Relaxed structures: MgCoCrS4

In MgCoCrS4, one S atom in 16 (next to 2 Co, 1 Cr and 1 Mg) was replaced by P or Bi. All runs used one cell of 28 atoms, in which the atoms and the lattice relaxed.

MgCoCrS4 (Imma), spin-polarized, relaxed in r2SCAN:
{"group": "Imma", "cell": {"a": 7.029, "b": 7.069, "c": 9.991}, "sites": [["Co", "4c", 0.25, 0.25, 0.25], ["Cr", "4a", 0, 0, 0], ["Mg", "4e", 0, 0.25, 0.6247], ["S", "8h", 0, 0.0373, 0.2403], ["S", "8i", 0.2283, 0.25, 0.0202]]}

MgCoCrS4 (Imma), spin-polarized, relaxed in r2SCAN+rVV10:
{"group": "Imma", "cell": {"a": 7.007, "b": 7.049, "c": 9.955}, "sites": [["Co", "4c", 0.25, 0.25, 0.25], ["Cr", "4a", 0, 0, 0], ["Mg", "4e", 0, 0.25, 0.6251], ["S", "8h", 0, 0.0372, 0.2404], ["S", "8i", 0.2286, 0.25, 0.0199]]}

MgCoCrS4 (Imma), spin-polarized, relaxed in HSE06:
{"group": "Imma", "cell": {"a": 7.015, "b": 7.067, "c": 9.985}, "sites": [["Co", "4c", 0.25, 0.25, 0.25], ["Cr", "4a", 0, 0, 0], ["Mg", "4e", 0, 0.25, 0.6248], ["S", "8h", 0, 0.0375, 0.2402], ["S", "8i", 0.2282, 0.25, 0.0207]]}

P substituting for S (next to 2 Co, 1 Cr and 1 Mg) in MgCoCrS4 (Imma), 1 in 16, spin-polarized, relaxed in r2SCAN:
28
Lattice="-7.0481 0 0 0 -7.0767 -0.0399 0 0.0565 9.9794" pbc="T T T"
S -5.449 -1.834 0.208
S -1.599 -1.834 0.208
Mg -3.524 -5.236 1.215
P 0 -3.115 2.334
S 0 -0.29 2.399
Co -5.295 -1.76 2.512
Co -1.753 -1.76 2.512
S -3.524 -3.233 2.595
S -3.524 -0.149 2.588
Mg 0 -5.33 3.705
S -5.124 -1.713 4.792
S -1.924 -1.713 4.792
Cr -3.524 -7.014 4.924
Cr -3.524 -3.484 4.982
S -5.136 -5.247 5.154
S -1.912 -5.247 5.154
Mg 0 -1.726 6.219
S -3.524 -6.772 7.34
Co -5.29 -5.268 7.449
Co -1.758 -5.268 7.449
S -3.524 -3.764 7.381
S 0 -6.777 7.534
S 0 -3.772 7.534
Mg -3.524 -1.724 8.744
S -5.439 -5.31 9.743
S -1.609 -5.31 9.743
Cr 0 -3.577 9.952
Cr 0 -0.002 9.974

P substituting for S (next to 2 Co, 1 Cr and 1 Mg) in MgCoCrS4 (Imma), 1 in 16, spin-polarized, relaxed in PBEsol:
28
Lattice="-6.9936 0 0 0 -6.9775 -0.0341 0 0.0482 9.8676" pbc="T T T"
Cr 0 -3.615 0
S -5.423 -1.835 0.226
S -1.571 -1.835 0.226
Mg -3.497 -5.137 1.199
P 0 -3.071 2.287
S 0 -0.317 2.358
Co -5.243 -1.727 2.482
Co -1.751 -1.727 2.482
S -3.497 -3.155 2.586
S -3.497 -0.155 2.564
Mg 0 -5.241 3.653
S -5.068 -1.685 4.729
S -1.926 -1.685 4.729
Cr -3.497 -6.909 4.86
Cr -3.497 -3.434 4.933
S -5.083 -5.172 5.116
S -1.911 -5.172 5.116
Mg 0 -1.705 6.15
S -3.497 -6.651 7.239
S -3.497 -3.736 7.294
Co -5.251 -5.193 7.37
Co -1.742 -5.193 7.37
S 0 -6.657 7.465
S 0 -3.74 7.47
Mg -3.497 -1.691 8.649
S -5.411 -5.269 9.626
S -1.583 -5.269 9.626
Cr 0 -0.033 9.861

P substituting for S (next to 2 Co, 1 Cr and 1 Mg) in MgCoCrS4 (Imma), 1 in 16, spin-polarized, relaxed in r2SCAN+rVV10:
28
Lattice="-7.0223 0 0 0 -7.0793 0.0068 0 -0.009 9.9252" pbc="T T T"
S -5.43 -1.783 0.185
S -1.593 -1.783 0.185
Mg -3.511 -5.297 1.258
S 0 -0.319 2.375
P 0 -3.164 2.5
Co -5.298 -1.799 2.47
Co -1.724 -1.799 2.47
S -3.511 -3.276 2.571
S -3.511 -0.201 2.573
Mg 0 -5.386 3.733
S -5.112 -1.774 4.766
S -1.91 -1.774 4.766
Cr -3.511 -7.08 4.954
Cr -3.511 -3.546 4.96
S -5.111 -5.314 5.168
S -1.912 -5.314 5.168
Mg 0 -1.776 6.204
S -3.511 -6.816 7.361
Co -5.269 -5.311 7.449
Co -1.753 -5.311 7.449
S -3.511 -3.811 7.359
S 0 -6.816 7.535
S 0 -3.821 7.518
Mg -3.511 -1.772 8.686
S -5.425 -5.319 9.746
S -1.597 -5.319 9.746
Cr 0 -3.551 9.902
Cr 0 -0.011 9.916

Bi substituting for S (next to 2 Co, 1 Cr and 1 Mg) in MgCoCrS4 (Imma), 1 in 16, spin-polarized, relaxed in r2SCAN:
28
Lattice="-7.0943 0 0 0 -7.13 -0.0157 0 0.0225 10.0669" pbc="T T T"
S -5.489 -1.814 0.181
S -1.605 -1.814 0.181
Mg -3.547 -5.224 1.228
S 0 -0.373 2.338
Co -5.27 -1.728 2.481
Co -1.824 -1.728 2.481
S -3.547 -3.2 2.608
S -3.547 -0.042 2.619
Bi 0 -3.511 2.662
Mg 0 -6.027 4.159
S -5.174 -1.685 4.803
S -1.921 -1.685 4.803
Cr -3.547 -7.041 4.997
Cr -3.547 -3.466 5.015
S -5.134 -5.266 5.255
S -1.961 -5.266 5.255
Mg 0 -1.779 6.288
S -3.547 -6.819 7.432
S -3.547 -3.783 7.444
Co -5.307 -5.31 7.522
Co -1.787 -5.31 7.522
S 0 -3.834 7.532
S 0 -6.83 7.583
Mg -3.547 -1.73 8.825
S -5.485 -5.332 9.829
S -1.609 -5.332 9.829
Cr 0 -3.56 9.882
Cr 0 0.005 10.026

Bi substituting for S (next to 2 Co, 1 Cr and 1 Mg) in MgCoCrS4 (Imma), 1 in 16, spin-polarized, relaxed in PBEsol (doubtful: this method may have relaxed the cell to another structure than the given one):
28
Lattice="-6.9996 0 0 0 -7.0095 -0.0461 0 0.0655 9.8987" pbc="T T T"
S -5.436 -1.875 0.22
S -1.563 -1.875 0.22
Mg -3.5 -5.041 1.151
S 0 -0.348 2.288
Co -5.206 -1.659 2.462
Co -1.794 -1.659 2.462
S -3.5 -0.011 2.524
Bi 0 -3.544 2.624
S -3.5 -3.074 2.591
Mg 0 -6.341 4.43
S -5.109 -1.486 4.711
S -1.891 -1.486 4.711
Cr -3.5 -6.754 4.798
Cr -3.5 -3.273 4.934
S -5.084 -5.014 5.071
S -1.916 -5.014 5.071
Mg 0 -1.805 6.202
S -3.5 -6.624 7.183
S 0 -6.662 7.341
Co -5.237 -5.174 7.331
Co -1.763 -5.174 7.331
S -3.5 -3.686 7.304
S 0 -3.787 7.431
Mg -3.5 -1.616 8.684
S -5.413 -5.288 9.592
S -1.587 -5.288 9.592
Cr 0 -3.563 9.737
Cr 0 -0.03 9.841

Bi substituting for S (next to 2 Co, 1 Cr and 1 Mg) in MgCoCrS4 (Imma), 1 in 16, spin-polarized, relaxed in r2SCAN+rVV10:
28
Lattice="-7.0648 0 0 0 -7.1003 -0.0223 0 0.0318 10.0348" pbc="T T T"
S -5.464 -1.818 0.18
S -1.601 -1.818 0.18
Mg -3.532 -5.192 1.219
S 0 -0.37 2.32
Co -5.252 -1.721 2.471
Co -1.813 -1.721 2.471
S -3.532 -3.185 2.602
S -3.532 -0.036 2.603
Bi 0 -3.519 2.662
Mg 0 -6.064 4.18
S -5.16 -1.653 4.786
S -1.905 -1.653 4.786
Cr -3.532 -6.988 4.967
Cr -3.532 -3.428 4.997
S -5.118 -5.216 5.225
S -1.947 -5.216 5.225
Mg 0 -1.771 6.275
S -3.532 -6.78 7.393
S -3.532 -3.752 7.42
S 0 -6.793 7.54
Co -5.284 -5.276 7.49
Co -1.78 -5.276 7.49
S 0 -3.81 7.51
Mg -3.532 -1.708 8.793
S -5.458 -5.311 9.79
S -1.607 -5.311 9.79
Cr 0 -3.547 9.854
Cr 0 0.006 9.988

Bi substituting for S (next to 2 Co, 1 Cr and 1 Mg) in MgCoCrS4 (Imma), 1 in 16, spin-polarized, relaxed in HSE06:
28
Lattice="-7.0924 0 0 0 -7.1369 -0.0078 0 0.0115 10.0591" pbc="T T T"
S -5.492 -1.804 0.179
S -1.601 -1.804 0.179
Mg -3.546 -5.237 1.234
S 0 -0.352 2.339
Co -5.253 -1.708 2.48
Co -1.839 -1.708 2.48
S -3.546 -3.215 2.609
S -3.546 -0.045 2.626
Bi 0 -3.467 2.671
Mg 0 -5.977 4.13
S -5.172 -1.722 4.8
S -1.921 -1.722 4.8
Cr -3.546 -7.078 5.012
Cr -3.546 -3.498 5.011
S -5.125 -5.304 5.265
S -1.968 -5.304 5.265
Mg 0 -1.786 6.289
S -3.546 -6.842 7.444
S -3.546 -3.81 7.438
Co -5.304 -5.333 7.524
Co -1.788 -5.333 7.524
S 0 -3.855 7.518
S 0 -6.844 7.591
Mg -3.546 -1.754 8.819
S -5.488 -5.34 9.827
S -1.604 -5.34 9.827
Cr 0 -3.564 9.875
Cr 0 0.002 10.021
